Relaxed structures: SrHg2Si2

The amount of Al in strained SrHg2Si2 was varied, by putting it in place of one Si atom (5-fold site) in cells of 35, 20 and 10 atoms. In each cell the atoms and the lattice normal to the strained plane relaxed.

SrHg2Si2 (Imm2), under -1.2% of biaxial strain in the (001) plane (on the ordered crystal's own axes), relaxed in PBE (GPAW):
{"group": "Imm2", "cell": {"a": 4.013, "b": 5.168, "c": 11.349}, "sites": [["Hg", "2a", 0, 0, 0.4017], ["Hg", "2b", 0, 0.5, 0.7178], ["Si", "2a", 0, 0, 0.6353], ["Si", "2b", 0, 0.5, 0.2589], ["Sr", "2a", 0, 0, 0.9863]]}

Al substituting for Si (5-fold site) in SrHg2Si2 (Imm2), under -1.2% of biaxial strain in the (001) plane (on the ordered crystal's own axes), 7.14% Al, relaxed in PBE (GPAW):
35
Lattice="8.0257 -5.168 0 2.0064 7.752 5.7122 -2.0064 -7.752 5.7122" pbc="T T T"
Si 6.033 -2.562 1.545
Si 2.052 -2.578 1.553
Hg 2.006 -5.168 2.452
Hg 6.01 -5.175 2.466
Hg 2.002 0 2.508
Si 8.038 -2.567 2.95
Si 0.098 -2.586 2.999
Si 4.046 -2.587 2.965
Hg 0.016 -5.163 4.583
Hg 3.997 -5.173 4.583
Hg 8.003 -5.172 4.592
Hg 4.065 -0.011 4.579
Hg 8.026 0 4.639
Sr 6.019 -7.752 5.496
Sr 2.01 2.564 5.538
Sr 6.016 2.604 5.538
Sr 1.989 -7.775 5.585
Sr 2.024 -2.561 5.585
Sr 6.024 -2.606 5.562
Si 0.01 -5.189 7.246
Si 4.003 -5.147 7.246
Si 8.011 -5.19 7.258
Si 3.967 -0.006 7.265
Al 8.026 0 7.285
Hg 4.071 -7.737 8.177
Hg -0.059 -2.599 8.177
Hg 4.017 -2.584 8.22
Hg 8.035 -2.577 8.178
Si 2.006 -5.168 8.663
Si 6.007 -5.185 8.662
Si 1.973 0.003 8.677
Si 5.921 0.002 8.711
Hg 1.954 -2.573 10.291
Hg 6.042 -2.58 10.304
Sr 8.021 -5.146 11.274

Al substituting for Si (5-fold site) in SrHg2Si2 (Imm2), under -1.2% of biaxial strain in the (001) plane (on the ordered crystal's own axes), 12.5% Al, relaxed in PBE (GPAW):
20
Lattice="4.0128 -5.168 0 -4.0128 -5.168 0 -4.0128 0 -11.446" pbc="T T T"
Al -2.006 -7.752 -9.905
Si -2.006 -2.584 -9.845
Hg -2.006 -5.189 -8.99
Hg -6.019 -5.147 -8.99
Si -4.066 -7.752 -8.43
Si -3.96 -2.584 -8.43
Hg -4.013 -5.168 -6.856
Hg 0 -5.168 -6.856
Sr -2.006 -7.752 -5.916
Sr -2.006 -2.584 -5.832
Si -4.013 -5.168 -4.189
Si 0 -5.168 -4.189
Hg -0.042 -7.752 -3.23
Hg 0.042 -2.584 -3.23
Si 2.006 -5.221 -2.775
Si -2.006 -5.115 -2.775
Hg -2.006 -7.752 -1.081
Hg -2.006 -2.584 -1.125
Sr -4.013 -5.168 -0.186
Sr 0 -5.168 -0.186

Al substituting for Si (5-fold site) in SrHg2Si2 (Imm2), under -1.2% of biaxial strain in the (001) plane (on the ordered crystal's own axes), 25% Al, relaxed in PBE (GPAW):
10
Lattice="4.0128 5.168 0 -4.0128 5.168 0 2.0064 2.584 5.7519" pbc="T T T"
Si 2.006 7.752 1.541
Al 2.006 2.584 1.589
Hg -2.084 5.167 2.485
Hg 2.084 5.169 2.485
Si 3.932 7.737 3
Si 0.081 7.767 3
Hg 0 5.168 4.577
Hg 4.013 5.168 4.687
Sr 2.006 2.584 5.512
Sr 2.006 7.752 5.635
